Crystal record: Nb2Fe3Co (P63/mmc)

The starting structure is a calculated one from the Alexandria database (agm002273697).

PBEsol: plane-wave DFT (VASP), gave the structure
MACE-MPA-0: machine-learned potential, relaxed for itself
GAM: plane-wave DFT (VASP), relaxed for itself

Computing times, on virtual CPUs of a shared Intel Xeon server
Method | k-points | One run
PBEsol (VASP) | 7×7×4 | not given
GAM (VASP) | 7×7×4 | not given
MACE-MPA-0 | n/a | under 1 s on 1 CPU
PBEsol+DMFT (w2dynamics) | 10×10×6 | 13 min on 16 CPUs
One run is the wall time to compute the 12-atom cell from scratch, at fixed geometry with those k-points, plus any analysis of its bands, orbitals and charges, which differs between methods. DMFT's k-points and times are for primitive cells, which can have fewer atoms, and one run covers its bands and all the iterations of its loop.

The anisotropy is the energy with the spins across an axis, as a mean over such directions, less that with them along it. Here that axis is the crystal's main axis of symmetry. It is the spin-orbit part alone, with no dipolar or shape energy, for a perfectly ordered crystal at 0 K, from the magnetic force theorem on a finer k-mesh than the one listed (in the first method, 16×16×8). In tests on 17 metals, PBEsol gave the measured sign for 16, but came within a factor of two for only 10. GAM is a nonseparable gradient functional of the Minnesota family, made for molecules, including those with transition metals. The spins were started parallel, and another order may lie lower.

Hexagonal, P63/mmc (No. 194), with a = 4.682 Å, c = 7.808 Å
Fe 6h (0.3382, 0.1691, 1/4)
Co 2a (0, 0, 0)
Nb 4f (1/3, 2/3, 0.066)

Property | Method and value
Formation energy (eV/atom) | PBEsol gives −0.203, MACE-MPA-0 gives −0.145
Spin moment per atom (μB) | PBEsol gives 0.37, GAM gives 1.50
Volume per atom (Å³) | PBEsol gives 12.35, MACE-MPA-0 gives 13.17
Magnetocrystalline anisotropy (positive for an easy axis), in meV/atom | PBEsol gives 0.012

It has no band gap in PBEsol, and the states at the Fermi level are mainly Fe d, Co d and Nb d. LDA in the program GPAW has no result, as it didn't converge within the allowed steps. Dynamical mean-field theory (PBEsol+DMFT in w2dynamics; U = 7.3 eV and J = 0.88 eV on Co d; U = 6.6 eV and J = 0.82 eV on Fe d; U = 3 eV and J = 0.48 eV on Nb d) describes the paramagnet at 600 K. Such results depend on U and J. The paramagnet is a Fermi liquid. It has a mass enhancement of 1.6 and no large unscreened d moment.

At 0 K, MACE-MPA-0 finds no imaginary vibration in a supercell of 48 atoms.